InSn2Te4 (I-42d)

The starting structure is a calculated one from the Alexandria database (agm005905801).

The geometry is from PBEsol (VASP, 450 eV cutoff) under symmetry constraints. Single-point runs followed with the hybrid HSE06 (VASP). Values from the machine-learned potential PET-OMat-S and r2SCAN (VASP) follow a separate relaxation.

Computing times, on virtual CPUs of a shared AMD EPYC server
Method | k-points | One run
PBEsol (VASP) | 5×5×5 | 4.3 min on 2 CPUs
MS-PBEl (VASP) | 5×5×5 | 9.6 min on 2 CPUs
r2SCAN (VASP) | 5×5×5 | 2.9 min on 8 CPUs
HSE06 (VASP) | 6×6×6 | 2.1 h on 16 CPUs
PET-OMat-S | n/a | under 1 s on 1 CPU
One run is the wall time to compute the 14-atom cell from scratch, at fixed geometry with those k-points, plus any analysis of its bands, orbitals and charges, which differs between methods. HSE06 (VASP) takes its exact exchange from every second k-point along each axis.

HSE06 tends to make a metal's bands too wide and its moments too large, so a GGA is often nearer to measurement. The density of states is a broadened average over interpolated bands, and can be 20% or more from the value at the Fermi level itself.

The crystal is tetragonal (I-42d). Its primitive cell in extended XYZ format, in Å:
14
Lattice="-5.2324 5.2324 4.2466 5.2324 -5.2324 4.2466 5.2324 5.2324 -4.2466" pbc="T T T"
In 0 5.232 2.123
In 0 0 0
Sn 2.616 2.758 -1.062
Sn -2.474 2.616 5.308
Sn 2.616 2.474 3.185
Sn 7.707 2.616 1.062
Te 2.578 0.402 5.361
Te 5.634 2.655 -1.114
Te 2.655 4.831 1.114
Te -0.402 2.578 3.132
Te 2.655 0.402 1.009
Te 4.831 -2.578 3.238
Te 7.81 -0.402 1.009
Te 5.634 2.578 3.238

Formation energy (eV/atom): PBEsol gives −0.199, PET-OMat-S gives −0.229, r2SCAN gives −0.265
Volume per atom (Å³): PBEsol gives 33.22, PET-OMat-S gives 35.90, r2SCAN gives 34.89
Bulk modulus (GPa): PET-OMat-S gives 24
Density of states within 0.4 eV of E_F (states/eV per atom): PBEsol gives 0.32, HSE06 gives 0.25, r2SCAN gives 0.32

It has no band gap in PBEsol, and the states at the Fermi level are mainly Te p and Sn s. It has none in HSE06 either.

At 0 K, PET-OMat-S finds no imaginary vibration at the zone centre.